Relaxed structures: Ge2Sb4S3Te5

One point defect at a time was put into Ge2Sb4S3Te5: S-on-Sb antisite (next to 3 S and 3 Te); Te vacancy (site 4 of 5). The perfect cell has 42 atoms. Its lattice was held, and the atoms relaxed.

Ge2Sb4S3Te5 (Cm), relaxed in r2SCAN+rVV10:
{"group": "Cm", "cell": {"a": 7.121, "b": 4.112, "c": 26.805, "beta": 95.08}, "sites": [["Ge", "2a", 0.2864, 0.5, 0.3603], ["Ge", "2a", 0.2908, 0, 0.8725], ["S", "2a", 0.1448, 0, 0.4342], ["S", "2a", 0.1496, 0.5, 0.9486], ["S", "2a", 0.3537, 0, 0.0601], ["Sb", "2a", 0.2087, 0.5, 0.1254], ["Sb", "2a", 0.2127, 0, 0.6381], ["Sb", "2a", 0.4947, 0, 0.4842], ["Sb", "2a", 0.4991, 0.5, 0.9988], ["Te", "2a", 0.0639, 0, 0.1911], ["Te", "2a", 0.0679, 0.5, 0.7043], ["Te", "2a", 0.3529, 0.5, 0.5587], ["Te", "2a", 0.4352, 0, 0.3059], ["Te", "2a", 0.4395, 0.5, 0.818]]}

Ge2Sb4S3Te5 (Cm), relaxed in rVV10:
{"group": "Cm", "cell": {"a": 7.283, "b": 4.205, "c": 26.863, "beta": 95.18}, "sites": [["Ge", "2a", 0.2856, 0.5, 0.3577], ["Ge", "2a", 0.2901, 0, 0.8706], ["S", "2a", 0.145, 0, 0.4334], ["S", "2a", 0.1493, 0.5, 0.9473], ["S", "2a", 0.3539, 0, 0.0602], ["Sb", "2a", 0.2093, 0.5, 0.1279], ["Sb", "2a", 0.2138, 0, 0.6415], ["Sb", "2a", 0.4945, 0, 0.4844], ["Sb", "2a", 0.4985, 0.5, 0.9987], ["Te", "2a", 0.0648, 0, 0.194], ["Te", "2a", 0.0692, 0.5, 0.708], ["Te", "2a", 0.3534, 0.5, 0.5595], ["Te", "2a", 0.4341, 0, 0.3021], ["Te", "2a", 0.4385, 0.5, 0.8148]]}

A neutral S-on-Sb antisite (next to 3 S and 3 Te) in Ge2Sb4S3Te5 (Cm), 42-atom cell, relaxed in r2SCAN+rVV10:
42
Lattice="0 -7.1214 0 -6.1673 3.5607 0 2.0558 -1.1869 -26.6994" pbc="T T T"
S 1.781 -6.157 -25.212
S -2.001 -5.585 -25.212
S 0.375 -2.59 -25.233
Sb -2.095 -3.476 -23.524
Sb -0.093 -0.008 -23.524
S -4.032 -0.046 -21.99
Te -0.244 -4.884 -21.729
Te -4.115 -4.469 -21.729
Te -1.897 -1.278 -21.373
Te -4.138 -2.359 -18.524
Te 0.003 -2.376 -18.54
Te -2.082 1.202 -18.524
Ge -2.076 -3.543 -17.081
Ge -4.124 0.007 -17.081
Ge -0.026 0.008 -17.081
S -4.114 -4.739 -15.08
S -0.009 -4.75 -15.08
S -2.056 -1.187 -15.088
Sb -4.122 -2.368 -13.743
Sb -0.015 -2.365 -13.74
Sb -2.066 1.193 -13.743
Te -2.06 -3.559 -11.755
Te -4.117 0.003 -11.752
Te -0.004 0.003 -11.755
Sb -0.006 -4.742 -9.61
Sb -2.064 -1.182 -9.621
Sb -4.12 2.376 -9.61
Te -2.057 -5.929 -7.848
Te -4.117 -2.376 -7.848
Te -0.01 -2.368 -7.846
Te -2.014 -3.585 -4.955
Te 0.042 -0.024 -4.955
Te -4.064 -0.027 -4.92
Ge 0.039 -4.755 -3.471
Ge -2.029 -1.202 -3.469
Ge -4.086 2.343 -3.471
S -4.045 -2.175 -1.514
S -2.194 1.03 -1.514
S -5.963 1.069 -1.546
Sb -4.115 0.002 -0.217
Sb -2.099 -3.453 -0.065
Sb -0.115 -0.016 -0.065

A neutral S-on-Sb antisite (next to 3 S and 3 Te) in Ge2Sb4S3Te5 (Cm), 42-atom cell, relaxed in rVV10:
42
Lattice="0 -7.283 0 -6.3072 3.6415 0 2.1024 -1.2138 -26.7535" pbc="T T T"
S 1.929 -6.274 -25.219
S -2.012 -5.816 -25.219
S 0.231 -2.561 -25.235
Sb -2.145 -3.614 -23.471
Sb -0.045 0.023 -23.471
S -4.151 -0.031 -22.085
Te -0.183 -4.951 -21.625
Te -4.213 -4.649 -21.625
Te -1.93 -1.313 -21.442
Te -2.107 -6.06 -18.687
Te -4.215 -2.429 -18.687
Te 0.004 -2.43 -18.696
Ge -2.113 -3.63 -17.192
Ge -4.207 0.001 -17.243
Ge -0.015 0.003 -17.192
S 0.011 -4.855 -15.163
S -2.096 -1.218 -15.171
S -4.2 2.417 -15.163
Sb -4.214 -2.422 -13.795
Sb -0.01 -2.422 -13.793
Sb -2.112 1.219 -13.795
Te 0.005 -7.282 -11.786
Te -2.1 -3.646 -11.786
Te -4.199 -0.003 -11.789
Sb -0.005 -4.851 -9.567
Sb -2.105 -1.213 -9.57
Sb -4.211 2.429 -9.567
Te -2.1 -6.064 -7.79
Te -4.208 -2.432 -7.79
Te -0.007 -2.424 -7.784
Te 0.03 -7.295 -5.017
Te -2.077 -3.662 -5.017
Te -4.178 -0.015 -4.994
Ge 0.013 -4.84 -3.496
Ge -2.092 -1.22 -3.506
Ge -4.212 2.408 -3.496
S -6.124 1.108 -1.561
S -4.147 -2.266 -1.497
S -2.213 1.083 -1.497
Sb -4.239 0.02 -0.18
Sb -2.192 -3.52 -0.019
Sb -0.15 0.017 -0.019

A neutral Te vacancy (site 4 of 5) in Ge2Sb4S3Te5 (Cm), 42-atom cell, relaxed in r2SCAN+rVV10:
41
Lattice="0 -7.1214 0 -6.1673 3.5607 0 2.0558 -1.1869 -26.6994" pbc="T T T"
S -0.088 -2.423 -25.158
S -4.113 -2.273 -25.158
S -1.971 1.138 -25.041
Sb -2.053 -3.616 -23.37
Sb -4.062 0.026 -23.37
Sb 0.001 -0.001 -23.379
Te 0.016 -4.754 -21.64
Te -2.042 -1.197 -21.64
Te -4.095 2.364 -21.571
Te -4.077 -2.434 -18.555
Te 0.069 -2.373 -18.555
Te -1.951 1.126 -18.56
Ge -1.971 -3.61 -17.098
Ge -4.027 -0.049 -17.098
Ge 0.068 -0.039 -17.099
S 0.032 -4.49 -15.19
S -2.262 -1.343 -15.19
S -3.867 2.233 -15.163
Sb -4.052 -2.361 -13.833
Sb 0.018 -2.432 -13.833
Sb -2.11 1.218 -13.692
Te -2.033 -3.576 -11.875
Te -4.087 -0.012 -11.875
Te 0.123 -0.071 -11.401
Sb -0.324 -5.016 -9.406
Sb -1.985 -0.772 -9.406
Sb -4.189 2.419 -9.437
Te -4.238 -2.291 -7.824
Te -0.135 -2.306 -7.824
Te -2.11 -3.566 -4.944
Te -4.134 0.05 -4.944
Te -0.054 0.031 -4.876
Ge -0.031 -4.704 -3.466
Ge -2.109 -1.182 -3.466
Ge -4.152 2.397 -3.469
S -4.186 -2.366 -1.414
S -0.044 -2.313 -1.414
S -1.967 1.135 -1.405
Sb -1.993 -3.55 -0.051
Sb -4.089 -0.059 -0.051
Sb -0.012 0.007 -0.106

A neutral Te vacancy (site 4 of 5) in Ge2Sb4S3Te5 (Cm), 42-atom cell, relaxed in rVV10:
41
Lattice="0 -7.283 0 -6.3072 3.6415 0 2.1024 -1.2138 -26.7535" pbc="T T T"
S -4.189 -2.416 -25.171
S -0.002 -2.447 -25.171
S -2.067 1.193 -25.166
Sb -2.083 -3.657 -23.374
Sb -4.182 -0.009 -23.374
Sb 0.02 -0.012 -23.376
Te 0.023 -4.868 -21.605
Te -2.08 -1.227 -21.605
Te -4.183 2.415 -21.597
Te -4.164 -2.476 -18.665
Te 0.062 -2.439 -18.665
Te -2.021 1.167 -18.692
Ge -2.036 -3.689 -17.178
Ge -4.13 -0.033 -17.178
Ge 0.051 -0.03 -17.196
S 0.052 -4.689 -15.165
S -2.221 -1.342 -15.165
S -4.06 2.344 -15.165
Sb -0.013 -2.515 -13.81
Sb -4.136 -2.373 -13.81
Sb -2.229 1.287 -13.673
Te -2.088 -3.637 -11.795
Te -4.201 -0.015 -11.795
Te 0.076 -0.044 -11.474
Sb -4.291 2.477 -9.48
Sb -0.335 -5.076 -9.374
Sb -2.078 -0.813 -9.374
Te -0.129 -2.376 -7.8
Te -4.314 -2.342 -7.8
Te -2.123 -3.668 -5.032
Te -4.192 0.031 -5.032
Te -0.03 0.017 -4.982
Ge 0.003 -4.828 -3.533
Ge -2.124 -1.23 -3.533
Ge -4.225 2.439 -3.522
S -4.209 -2.443 -1.445
S 0.011 -2.416 -1.445
S -2.079 1.201 -1.437
Sb -2.093 -3.648 -0.07
Sb -4.195 -0.005 -0.07
Sb 0.005 -0.003 -0.091
